V7Cr2Ni6 (P2/m)

The starting structure is that of V3Ni2 (P2/m), with the V on one of its sites replaced by Cr.

VASP relaxed the atoms and the lattice in PBE, with PBE PAW potentials (V_pv, Cr_pv, Ni_pv), a 520 eV cutoff, Gaussian smearing of 0.1 eV and 3×6×3 k-points along the computed cell's own vectors. The spins are collinear and spin–orbit coupling is left out, so no moment has an orbital part. An atom's moment is the part within a sphere round it, so the atoms' moments needn't add up to the cell's.

Computing times, on virtual CPUs of a shared Intel Xeon server
Method | k-points | Work | Runs | Total CPU time
PBE (VASP) | 3×6×3 | 1 cell of 30 atoms, relaxed | 3 | 8.3 h
A total includes any relaxation, mostly from another method's geometry, and further runs for band edges, spin states, other properties or references, whose cells and meshes can differ.

The PBE formation energy is against the pure elements, each relaxed by the same method, and has no fitted corrections. In a test on known compounds, such values lay typically 0.05 eV per atom from measured enthalpies, and over 0.18 in one case of ten. It doesn't show whether the crystal is stable against other compounds.

The crystal is monoclinic (P2/m). Its 30-atom cell in fractional coordinates:
a, b, c = 8.831, 4.556, 8.934 Å; α, β, γ = 90°, 90.36°, 90°
V 0.3162 0.2468 0.3205
V 0.6838 0.2468 0.6795
V 0.6838 0.7532 0.6795
V 0.3162 0.7532 0.3205
V 0.1035 0.5 0.1042
V 0.8965 0.5 0.8958
V 0.61 0 0.3915
V 0.39 0 0.6085
V 0.5395 0 0.1255
V 0.4605 0 0.8745
V 0.6278 0.5 0.967
V 0.3722 0.5 0.033
V 0.8775 0 0.4605
V 0.1225 0 0.5395
Cr 0.8226 0.7415 0.1807
Cr 0.1774 0.7415 0.8193
Cr 0.1774 0.2585 0.8193
Cr 0.8226 0.2585 0.1807
Ni 0.5 0.5 0.5
Ni 0 0 0
Ni 0.763 0.5 0.4325
Ni 0.237 0.5 0.5675
Ni 0.2591 0 0.0635
Ni 0.7409 0 0.9365
Ni 0.5674 0.5 0.2403
Ni 0.4326 0.5 0.7597
Ni 0.9345 0 0.7408
Ni 0.0655 0 0.2592
Ni 0.0354 0.5 0.3676
Ni 0.9646 0.5 0.6324

Spin moments in μB, in the same order of atoms:
PBE: 0.00 0.00 0.00 0.00 0.00 0.00 0.00 0.00 0.00 0.00 0.00 0.00 0.00 0.00 0.00 0.00 0.00 0.00 0.00 0.00 0.00 0.00 0.00 0.00 0.00 0.00 0.00 0.00 0.00 0.00

Net spin moment of the 30-atom cell: PBE gives 0.00 μB
Formation energy: PBE gives −0.142 eV/atom
Volume: PBE gives 11.98 Å³ per atom

In PBE the state given has no atom with a moment of 0.1 μB or more, and no gap or one of under 0.1 eV. Its spins started with sizes of 2.5 μB on V, 3 μB on Cr and 1.5 μB on Ni. The crystal was relaxed from a start with parallel spins. No antiparallel start was tried, and one might keep its moments. The relaxation kept the symmetry of the atoms and their starting spins. Any distortions of under 0.02 Å were then averaged out.